Crystal record: KAlTe2 (I-42d)

KAlTe2 was modelled from AgGaSe2 (Cc) by replacing Ag by K, then replacing Ga by Al, then replacing Se by Te.

Method
We optimised the atoms and lattice with plane-wave r2SCAN in our DFT code, keeping the symmetry. We then ran the hybrid HSE06 (our DFT code) on the result. For comparison we relaxed it with PBEsol (our DFT code).

Computing times, on virtual CPUs of a shared AMD EPYC server
Method | k-points | One run
r2SCAN (our DFT code) | 6×6×6 | 89 s on 1 CPU
PBEsol (our DFT code) | 6×6×6 | 53 s on 1 CPU
r2SCAN+rVV10 (VASP) | 6×6×6 | not given
HSE06 (our DFT code) | 4×4×4 | 59 s on 2 CPUs
DSH (our DFT code) | 4×4×4 | 1.9 min on 2 CPUs
One run is the wall time to compute the 8-atom cell from scratch, at fixed geometry with those k-points, plus any analysis of its bands, orbitals and charges, which differs between methods. One run of DSH (our DFT code) leaves out the run for its permittivity.

Spin-orbit coupling is left out of the properties listed below, though the crystal holds Te.

Structure
The crystal is tetragonal (I-42d). Its primitive cell in extended XYZ format, in Å:
8
Lattice="5.5513 -5.5514 -0.0295 5.5513 5.5514 -0.0295 -5.5262 0 4.7487" pbc="T T T"
Al 2.862 -1.388 2.345
Al 5.625 1.388 -0.029
Te 5.152 -0.908 1.153
Te 2.389 0.908 3.527
Te -2.203 1.868 3.552
Te 0.56 -1.868 1.178
K 5.625 -4.164 -0.029
K 2.862 4.164 2.345

K has 4 Te at 3.50 Å; Al has 4 Te at 2.63 Å.

Properties
Property | r2SCAN | HSE06 | PBEsol
Band gap (eV) | 2.74 | 2.97 | 2.07
Formation energy (eV/atom) | −0.931 | n/a | −0.721
Volume per atom (Å³) | 36.36 | n/a | 35.14
Mean static permittivity | 10.1 | n/a | 11.0
Harmonic-mean electron mass (m_e) | 0.275 | n/a | 0.230
Harmonic-mean hole mass (m_e) | 0.56 | n/a | 0.48

In r2SCAN the gap is direct; the valence edge is mainly Te p. The machine-learned potential PET-OMAD-S+D3(BJ) disagrees on the volume per atom, giving 32.48 Å³. MN15-L in the program VASP has no result, as it failed a test of convergence.

Stability
At 0 K, r2SCAN finds no imaginary vibration at the zone centre, though PBEsol finds almost no stiffness against one strain.